Zr5S4Se6 (C2/m)

Zr5S4Se6 was modelled from Hf5S4Se6 (C2/m; itself made from HfSe2 by substitution) by replacing Hf by Zr.

Method
VASP relaxed the cell in r2SCAN+D3(BJ), with PBE PAW potentials (S, Se, Zr_sv), a 500 eV cutoff, Gaussian smearing of 0.1 eV. That geometry also served for the hybrid HSE06+D3(BJ) (VASP). A copy was also relaxed with rev-vdW-DF2 (VASP).

Computing times, on virtual CPUs of a shared Intel Xeon server
Method | k-points | One run
r2SCAN+D3(BJ) (VASP) | 8×8×2 | 4.2 min on 12 CPUs
rev-vdW-DF2 (VASP) | 8×8×2 | 3.3 min on 16 CPUs
HSE06+D3(BJ) (VASP) | 5×5×1 | 26 min on 16 CPUs
One run is the wall time to compute the 15-atom cell from scratch, at fixed geometry with those k-points, plus any analysis of its bands, orbitals and charges, which differs between methods.

The formation energy's elemental references include the S8 molecule.

Structure
The crystal is monoclinic (C2/m). Its primitive cell in POSCAR format:
Zr5S4Se6
1.0
0 -3.7393 0
-6.89 1.8696 0.1467
0.4927 0 -14.2489
S Se Zr
4 6 5
Direct
0.4402 0.8804 0.8868
0.3603 0.7205 0.5137
0.6397 0.2795 0.4863
0.5598 0.1196 0.1132
0.8293 0.6585 0.0813
0.1707 0.3415 0.9187
0.7699 0.5399 0.7193
0.0285 0.0571 0.6786
0.9715 0.9429 0.3214
0.2301 0.4601 0.2807
0 0 0
0.5971 0.1943 0.7998
0.2005 0.401 0.5972
0.7995 0.599 0.4028
0.4029 0.8057 0.2002

Properties
Method | Band gap (eV) | Formation energy (eV/atom) | Volume per atom (Å³) | Harmonic-mean hole mass (m_e)
r2SCAN+D3(BJ) | 0.82 | −1.692 | 24.46 | 0.42
HSE06+D3(BJ) | 1.22 | n/a | n/a | n/a
rev-vdW-DF2 | 0.36 | −1.503 | 24.10 | 0.26

In r2SCAN+D3(BJ) the gap is indirect; the valence edge is mainly Se p and S p; the conduction edge is mainly Zr d.